Relaxed structures: Nb3Ge

In Nb3Ge, one Ge atom in 8 was replaced by Zn or Sn. All runs used one cell of 32 atoms, in which the atoms and the lattice relaxed.

Nb3Ge (Pm-3n), relaxed in vdW-DF3-opt1 (Quantum ESPRESSO):
{"group": "Pm-3n", "cell": {"a": 5.117}, "sites": [["Ge", "2a", 0, 0, 0], ["Nb", "6d", 0, 0.25, 0.5]]}

Zn substituting for Ge in Nb3Ge (Pm-3n), 1 in 8, relaxed in r2SCAN (our DFT code):
{"group": "Im-3", "cell": {"a": 10.295}, "sites": [["Ge", "6b", 0, 0, 0.5], ["Ge", "8c", 0.25, 0.25, 0.25], ["Nb", "24g", 0, 0.1253, 0.2523], ["Nb", "24g", 0, 0.3736, 0.2493], ["Zn", "2a", 0, 0, 0]]}

Zn substituting for Ge in Nb3Ge (Pm-3n), 1 in 8, relaxed in PBEsol (our DFT code):
{"group": "Im-3", "cell": {"a": 10.212}, "sites": [["Ge", "6b", 0, 0, 0.5], ["Ge", "8c", 0.25, 0.25, 0.25], ["Nb", "24g", 0, 0.1256, 0.252], ["Nb", "24g", 0, 0.3735, 0.2492], ["Zn", "2a", 0, 0, 0]]}

Zn substituting for Ge in Nb3Ge (Pm-3n), 1 in 8, relaxed in vdW-DF3-opt1 (Quantum ESPRESSO):
{"group": "Im-3", "cell": {"a": 10.235}, "sites": [["Ge", "6b", 0, 0, 0.5], ["Ge", "8c", 0.25, 0.25, 0.25], ["Nb", "24g", 0, 0.1255, 0.2519], ["Nb", "24g", 0, 0.3736, 0.2492], ["Zn", "2a", 0, 0, 0]]}

Sn substituting for Ge in Nb3Ge (Pm-3n), 1 in 8, relaxed in r2SCAN (our DFT code):
{"group": "Im-3", "cell": {"a": 10.334}, "sites": [["Ge", "6b", 0, 0, 0.5], ["Ge", "8c", 0.25, 0.25, 0.25], ["Nb", "24g", 0, 0.127, 0.256], ["Nb", "24g", 0, 0.3748, 0.2488], ["Sn", "2a", 0, 0, 0]]}

Sn substituting for Ge in Nb3Ge (Pm-3n), 1 in 8, relaxed in PBEsol (our DFT code):
{"group": "Im-3", "cell": {"a": 10.25}, "sites": [["Ge", "6b", 0, 0, 0.5], ["Ge", "8c", 0.25, 0.25, 0.25], ["Nb", "24g", 0, 0.1268, 0.2562], ["Nb", "24g", 0, 0.3746, 0.2487], ["Sn", "2a", 0, 0, 0]]}

Sn substituting for Ge in Nb3Ge (Pm-3n), 1 in 8, relaxed in vdW-DF3-opt1 (Quantum ESPRESSO):
{"group": "Im-3", "cell": {"a": 10.274}, "sites": [["Ge", "6b", 0, 0, 0.5], ["Ge", "8c", 0.25, 0.25, 0.25], ["Nb", "24g", 0, 0.1268, 0.2563], ["Nb", "24g", 0, 0.3746, 0.2486], ["Sn", "2a", 0, 0, 0]]}

Sn substituting for Ge in Nb3Ge (Pm-3n), 1 in 8, relaxed in HSE06 (our DFT code):
{"group": "Im-3", "cell": {"a": 10.295}, "sites": [["Ge", "6b", 0, 0, 0.5], ["Ge", "8c", 0.25, 0.25, 0.25], ["Nb", "24g", 0, 0.1258, 0.2572], ["Nb", "24g", 0, 0.3763, 0.248], ["Sn", "2a", 0, 0, 0]]}
